Triclinic MoWIn2O8 from first principles

MoWIn2O8 was built from WInO4 (P21/c) by replacing 50% of the W by Mo in an ordered pattern.

Method
r2SCAN: meta-GGA DFT (VASP), gave the structure
HSE06: hybrid DFT (VASP), at the r2SCAN geometry
PBEsol: plane-wave DFT (VASP), relaxed for itself

Computing times, on virtual CPUs of a shared Intel Xeon server
Method | k-points | One run
r2SCAN (VASP) | 6×7×6 | not given
PBEsol (VASP) | 6×7×6 | not given
r2SCAN-L (VASP) | 6×7×6 | not given
HSE06 (VASP) | 4×4×4 | not given
PBEsol+DMFT (w2dynamics) | 8×6×6 | 26 min on 8 CPUs
One run is the wall time to compute the 12-atom cell from scratch, at fixed geometry with those k-points, plus any analysis of its bands, orbitals and charges, which differs between methods. DMFT's k-points and times are for primitive cells, which can have fewer atoms, and one run covers its bands and all the iterations of its loop.

Spin-orbit coupling is left out of the properties listed below, though the crystal holds W. The spins were started parallel, and another order may lie lower.

Properties
Method | Band gap (eV) | Formation energy (eV/atom) | Spin moment per atom (μB) | Volume per atom (Å³)
r2SCAN | 0.02 | −2.045 | 0.17 | 12.17
HSE06 | 0.99 | n/a | 0.17 | n/a
PBEsol | 0.00 | n/a | 0.09 | n/a

The r2SCAN gap is so narrow that the bands may be crossed or inverted. Dynamical mean-field theory (PBEsol+DMFT in w2dynamics; U = 3.7 eV and J = 0.53 eV on Mo d; a static U of 8 eV on O p) describes the paramagnet at 600 K. Such results depend on U and J, and a gap is typically 0.6 eV off. The paramagnet is an insulator, whose states are 70% Mo d just below the gap and 63% just above. It has a gap of about 0.3 eV and unscreened d moments of up to 1.7 μB.

Stability
At 0 K, the machine-learned potential SevenNet-0 finds no imaginary vibration in a supercell of 24 atoms. Its r2SCAN energy of mixing from WInO4 and MoInO4 in the P21/c structure is −42 meV/atom.

Structure
The crystal is triclinic (P-1). Its primitive cell in fractional coordinates:
a, b, c = 5.715, 4.786, 5.722 Å; α, β, γ = 90.3°, 111.02°, 88.76°
O 0.1634 0.1723 0.3687
O 0.8366 0.8277 0.6313
O 0.8181 0.6745 0.1238
O 0.1819 0.3255 0.8762
O 0.3788 0.712 0.6886
O 0.6212 0.288 0.3114
O 0.6381 0.2218 0.8331
O 0.3619 0.7782 0.1669
In 0 0 0
In 0 0.5 0.5
Mo 0.5 0 0.5
W 0.5 0.5 0